Monoclinic Nb4S6TeSe from first principles

This crystal was modelled from W2S3Te (R3m; itself made from WS2 by substitution) by replacing 50% of the Te by Se in an ordered pattern, then replacing W by Nb.

The geometry is from r2SCAN+D3(BJ) (VASP, 450 eV cutoff) under symmetry constraints. Single-point runs followed with vdW-DF2 (VASP). Values from rev-vdW-DF2 (VASP) follow a separate relaxation.

Computing times, on virtual CPUs of a shared Intel Xeon server
Method | k-points | One run
r2SCAN+D3(BJ) (VASP) | 10×6×3 | not given
r2SCAN+D3(BJ) (GPAW) | 10×6×3 | 5.1 min on 8 CPUs
rev-vdW-DF2 (VASP) | 10×6×3 | not given
vdW-DF2 (VASP) | 10×6×3 | not given
r2SCAN+rVV10 (VASP) | 10×6×3 | not given
HSE06+D3(BJ) (VASP) | 6×3×2 | not given
One run is the wall time to compute the 12-atom cell from scratch, at fixed geometry with those k-points, plus any analysis of its bands, orbitals and charges, which differs between methods.

The formation energy's elemental references include the S8 molecule. vdW-DF2 is the second nonlocal van der Waals functional, made for molecules. The density of states is a broadened average over interpolated bands, and can be 20% or more from the value at the Fermi level itself.

The crystal is monoclinic (Pm). Its primitive cell in extended XYZ format, in Å:
12
Lattice="-1.6876 -2.9231 0 -5.075 2.93 0.0009 1.6925 -0.9772 -12.5245" pbc="T T T"
S -3.386 1.955 -1.428
S -1.673 -0.983 -1.484
S 0.022 -1.961 -10.892
S -1.696 0.979 -10.93
S -0.021 0.012 -7.966
S -3.354 -0.012 -7.983
Se -0.013 0.007 -4.801
Te -3.411 0.02 -4.46
Nb -5.039 0.96 -6.503
Nb -1.736 1.002 -6.486
Nb 1.659 -0.958 -12.448
Nb -1.635 -1.005 -12.438

Property | Method and value
Formation energy (eV/atom) | r2SCAN+D3(BJ) gives −1.133, rev-vdW-DF2 gives −1.068
Volume per atom (Å³) | r2SCAN+D3(BJ) gives 20.64, rev-vdW-DF2 gives 20.44
Density of states within 0.4 eV of E_F (states/eV per atom) | r2SCAN+D3(BJ) gives 0.65, rev-vdW-DF2 gives 0.72, vdW-DF2 gives 0.71

It has no band gap in r2SCAN+D3(BJ), and the states at the Fermi level are mainly Nb d.